Sc2Mn2N3Cl3 (P-6m2)

Sc2Mn2N3Cl3 was derived from Y2Mn2N3Cl3 (P-6m2; itself made from YMnO3 by substitution) by replacing Y by Sc.

Method
We optimised the atoms and lattice with plane-wave PBE in our DFT code, keeping the symmetry. We then ran PBE+U (VASP; U = 4 eV on Mn d) on the result.

Computing times, on virtual CPUs of a shared Intel Xeon (Granite Rapids) server
Method | k-points | One run
PBE (our DFT code) | 10×10×2 | 2.7 min on 1 CPU
PBE+U (VASP) | 10×10×2 | not given
r2SCAN (our DFT code) | 10×10×2 | 3 min on 2 CPUs
HSE06 (our DFT code) | 6×6×1 | 2.8 min on 2 CPUs
One run is the wall time to compute the 10-atom cell from scratch, at fixed geometry with those k-points, plus any analysis of its bands, orbitals and charges, which differs between methods.

A machine-learned potential finds that this structure, once disturbed, distorts and gains at least 62 meV per atom. The formation energy's elemental references include antiferromagnetic fcc Mn. Bulk Sc2Mn2N3Cl3 was computed with parallel spins. At its relaxed geometry under PBE, the lower of two antiparallel starts ends within 15 meV per magnetic atom, so the true order is left open.

Properties
Method | Formation energy (eV/atom) | Spin moment per atom (μB) | Volume per atom (Å³)
PBE | −0.828 | 0.67 | 16.18
PBE+U | n/a | 0.73 | n/a

It has no band gap in PBE, and the states at the Fermi level are mainly N p and Mn d.

Stability
At 0 K, the machine-learned potential PET-OMat-S finds it unstable, with imaginary vibration at the zone centre (down to 32i cm⁻¹).

Structure
The crystal is hexagonal (P-6m2). Its primitive cell in JSON:
{"lattice_angstrom": [[3.577, 0.0, 0.0], [-1.7885, 3.0978, 0.0], [0.0, 0.0, 14.6057]], "species": ["N", "N", "N", "Cl", "Cl", "Cl", "Mn", "Mn", "Sc", "Sc"], "fractional": [[0.3333, 0.6667, 0.1366], [0.3333, 0.6667, 0.8634], [0.0, 0.0, 0.5], [0.6667, 0.3333, 0.6932], [0.6667, 0.3333, 0.3068], [0.0, 0.0, 0.0], [0.6667, 0.3333, 0.5], [0.3333, 0.6667, 0.0], [0.0, 0.0, 0.185], [0.0, 0.0, 0.815]]}